Relaxed structures: TiVRuC

One point defect at a time was put into TiVRuC: C vacancy (next to 6 V); Ti vacancy. The perfect cell has 32 atoms. Its lattice was held, and the atoms relaxed.

A neutral C vacancy (next to 6 V) in TiVRuC (P-3m1), 32-atom cell, relaxed in PBEsol:
{"group": "P-3m1", "cell": {"a": 5.775, "c": 12.944}, "sites": [["C", "1a", 0, 0, 0], ["C", "3e", 0, 0.5, 0], ["C", "3f", 0, 0.5, 0.5], ["Ru", "2d", "1/3", "2/3", 0.7366], ["Ru", "6i", 0.1679, 0.3358, 0.2589], ["Ti", "2d", "1/3", "2/3", 0.095], ["Ti", "6i", 0.1665, 0.3329, 0.9044], ["V", "2d", "1/3", "2/3", 0.4148], ["V", "6i", 0.1708, 0.3416, 0.5906]]}

A neutral Ti vacancy in TiVRuC (P-3m1), 32-atom cell, relaxed in PBEsol:
{"group": "P3m1", "cell": {"a": 5.775, "c": 12.944}, "sites": [["C", "1b", "1/3", "2/3", 0.5007], ["C", "1b", "1/3", "2/3", 0.998], ["C", "3d", 0.3341, 0.1671, 0.5], ["C", "3d", 0.338, 0.169, 0.0005], ["Ru", "1a", 0, 0, 0.2575], ["Ru", "1c", "2/3", "1/3", 0.7443], ["Ru", "3d", 0.0012, 0.5006, 0.2572], ["Ru", "3d", 0.1552, 0.3105, 0.7405], ["Ti", "1c", "2/3", "1/3", 0.098], ["Ti", "3d", 0.165, 0.33, 0.0928], ["Ti", "3d", 0.5024, 0.0048, 0.9062], ["V", "1a", 0, 0, 0.5851], ["V", "1c", "2/3", "1/3", 0.4133], ["V", "3d", 0.0017, 0.5009, 0.5895], ["V", "3d", 0.1668, 0.3335, 0.4128]]}
